Monoclinic Ga8P3As2Sb3 from first principles

The starting structure is that of In4P3As (Amm2), with In replaced by Ga and half of the P replaced by Sb in one ordered arrangement.

We optimised the atoms and lattice with plane-wave PBE in VASP, keeping the symmetry. We then ran SCAN (GPAW) on the result. For comparison we relaxed it with the machine-learned potential SevenNet-0.

Computing times, on virtual CPUs of a shared server
Method | k-points | One run
PBE (VASP) | 4×3×4 | not given
SCAN (GPAW) | 4×3×4 | 17 min on 8 CPUs
SevenNet-0 | n/a | under 1 s on 1 CPU
One run is the wall time to compute the 16-atom cell from scratch, at fixed geometry with those k-points, plus any analysis of its bands, orbitals and charges, which differs between methods.

The formation energy's elemental references include orthorhombic P.

The crystal is monoclinic (Pm). Its primitive cell in fractional coordinates:
a, b, c = 7.139, 8.25, 7.145 Å; α, β, γ = 90°, 109.38°, 90°
P 0.6247 0 0.8751
P 0.1247 0.7558 0.8753
P 0.1247 0.2442 0.8753
Ga 0.9876 0 0.9812
Ga 0.4909 0.7686 0.9974
Ga 0.9942 0.7512 0.5183
Ga 0.5146 0 0.5185
Ga 0.018 0.5 0.9855
Ga 0.4909 0.2314 0.9974
Ga 0.9942 0.2488 0.5183
Ga 0.5101 0.5 0.4853
As 0.6253 0.7564 0.3746
As 0.6253 0.2436 0.3746
Sb 0.1253 0 0.3746
Sb 0.1245 0.5 0.3746
Sb 0.6251 0.5 0.8741

At 0 K, SevenNet-0 finds no imaginary vibration at the zone centre.

Property | Method and value
Band gap (eV) | PBE gives 0.00, SCAN gives 0.11
Formation energy (eV/atom) | PBE gives −0.251, SevenNet-0 gives −0.262
Volume per atom (Å³) | PBE gives 24.81, SevenNet-0 gives 24.49
Bulk modulus (GPa) | SevenNet-0 gives 53

It has no band gap in PBE.